Relaxed structures: WNi4

Biaxial strain was applied to WNi4 in the (110) plane. Positive strain is tensile. The atoms and the rest of the lattice relaxed, so that the only stress is the imposed one.

WNi4 (I4/m), -3% biaxial strain in the (110) plane, relaxed in r2SCAN (VASP):
{"group": "C2/m", "cell": {"a": 7.804, "b": 3.412, "c": 5.637, "beta": 132.54}, "sites": [["Ni", "4i", 0.0994, 0.5, 0.7962], ["Ni", "4i", 0.1985, 0, 0.5991], ["W", "2a", 0, 0, 0]]}

WNi4 (I4/m), -3% biaxial strain in the (110) plane, relaxed in PBEsol (VASP):
{"group": "C2/m", "cell": {"a": 7.775, "b": 3.405, "c": 5.617, "beta": 132.58}, "sites": [["Ni", "4i", 0.0995, 0.5, 0.7963], ["Ni", "4i", 0.1984, 0, 0.5987], ["W", "2a", 0, 0, 0]]}

WNi4 (I4/m), -1.5% biaxial strain in the (110) plane, relaxed in r2SCAN (VASP):
{"group": "C2/m", "cell": {"a": 7.924, "b": 3.465, "c": 5.655, "beta": 133.73}, "sites": [["Ni", "4i", 0.0994, 0.5, 0.7972], ["Ni", "4i", 0.1987, 0, 0.5995], ["W", "2a", 0, 0, 0]]}

WNi4 (I4/m), -1.5% biaxial strain in the (110) plane, relaxed in PBEsol (VASP):
{"group": "C2/m", "cell": {"a": 7.895, "b": 3.457, "c": 5.634, "beta": 133.75}, "sites": [["Ni", "4i", 0.0995, 0.5, 0.7973], ["Ni", "4i", 0.1987, 0, 0.5992], ["W", "2a", 0, 0, 0]]}

WNi4 (I4/m), +1.5% biaxial strain in the (110) plane, relaxed in r2SCAN (VASP):
{"group": "C2/m", "cell": {"a": 7.92, "b": 3.571, "c": 5.64, "beta": 133.63}, "sites": [["Ni", "4i", 0.0995, 0.5, 0.7981], ["Ni", "4i", 0.1996, 0, 0.6004], ["W", "2a", 0, 0, 0]]}

WNi4 (I4/m), +1.5% biaxial strain in the (110) plane, relaxed in PBEsol (VASP):
{"group": "C2/m", "cell": {"a": 7.893, "b": 3.563, "c": 5.621, "beta": 133.65}, "sites": [["Ni", "4i", 0.0996, 0.5, 0.7983], ["Ni", "4i", 0.1998, 0, 0.6004], ["W", "2a", 0, 0, 0]]}

WNi4 (I4/m), +3% biaxial strain in the (110) plane, relaxed in r2SCAN (VASP):
{"group": "C2/m", "cell": {"a": 7.795, "b": 3.623, "c": 5.582, "beta": 132.12}, "sites": [["Ni", "4i", 0.0998, 0.5, 0.7981], ["Ni", "4i", 0.2004, 0, 0.6013], ["W", "2a", 0, 0, 0]]}

WNi4 (I4/m), +3% biaxial strain in the (110) plane, relaxed in PBEsol (VASP):
{"group": "C2/m", "cell": {"a": 7.769, "b": 3.615, "c": 5.562, "beta": 132.12}, "sites": [["Ni", "4i", 0.0999, 0.5, 0.7981], ["Ni", "4i", 0.2007, 0, 0.6015], ["W", "2a", 0, 0, 0]]}

WNi4 (I4/m), +3% biaxial strain in the (110) plane, other dimensions held, relaxed in r2SCAN (VASP):
{"group": "C2/m", "cell": {"a": 8.044, "b": 3.623, "c": 5.774, "beta": 134.15}, "sites": [["Ni", "4i", 0.0999, 0.5, 0.3997], ["Ni", "4i", 0.2008, 0, 0.801], ["W", "2a", 0, 0, 0]]}

WNi4 (I4/m), +3% biaxial strain in the (110) plane, other dimensions held, relaxed in PBEsol (VASP):
{"group": "C2/m", "cell": {"a": 8.015, "b": 3.615, "c": 5.753, "beta": 134.15}, "sites": [["Ni", "4i", 0.1001, 0.5, 0.3998], ["Ni", "4i", 0.2008, 0, 0.8013], ["W", "2a", 0, 0, 0]]}
